GdRuCo3B (P6/mmm)

The starting structure is that of LaCo4B (P6/mmm), with La replaced by Gd, and the Co on one of its sites replaced by Ru.

VASP relaxed the atoms and the lattice in PBE+U, with PBE PAW potentials (B, Co, Ru_pv, Gd), a 520 eV cutoff, Gaussian smearing of 0.1 eV, U = 6 eV on Gd f and 6×6×4 k-points along the computed cell's own vectors. The spins are collinear and spin–orbit coupling is left out, so no moment has an orbital part. An atom's moment is the part within a sphere round it, so the atoms' moments needn't add up to the cell's.

Computing times, on virtual CPUs of a shared server
Method | k-points | Work | Runs | Total CPU time
PBE+U (VASP) | 6×6×4 | 1 cell of 12 atoms, relaxed | 6 | 2.3 h
A total includes any relaxation, mostly from another method's geometry, and further runs for band edges, spin states, other properties or references, whose cells and meshes can differ.

A machine-learned potential finds that the relaxed structure, once disturbed, distorts and gains about 8 meV per atom or more. The PBE+U formation energy is against the pure elements, each relaxed by the same method, and has no fitted corrections. In a test on known compounds, such values lay typically 0.05 eV per atom from measured enthalpies, and over 0.18 in one case of ten. It doesn't show whether the crystal is stable against other compounds.

The crystal is hexagonal, P6/mmm (No. 191), with a = 5.042 Å, c = 7.048 Å. These and the sites are of the conventional cell, and the computed one has 12 atoms.

Element | Site | Position | Spin moment in PBE+U (μB)
B | 2c | 1/3, 2/3, 0 | 0.02
Co | 6i | 0, 1/2, 0.2037 | −0.43
Ru | 2d | 1/3, 2/3, 1/2 | −0.36
Gd | 1a | 0, 0, 0 | 6.94
Gd | 1b | 0, 0, 1/2 | 6.92

Property | Method and value
Net spin moment of the 12-atom cell | PBE+U gives 11.31 μB
Formation energy | PBE+U gives −0.231 eV/atom
Volume | PBE+U gives 12.93 Å³ per atom

In PBE+U the state given has antiparallel spins that don't cancel, and no gap or one of under 0.1 eV. Its spins started with sizes of 2.5 μB on Co and 7 μB on Gd. The crystal was first relaxed from a start with the spin of Gd opposed to those of the 3d metals, and two other patterns of signs were then tried at that geometry. Both ended with much the same moments as the first. An order that wasn't tried may lie lower. The relaxation kept the symmetry of the atoms and their starting spins. Any distortions of under 0.02 Å were then averaged out.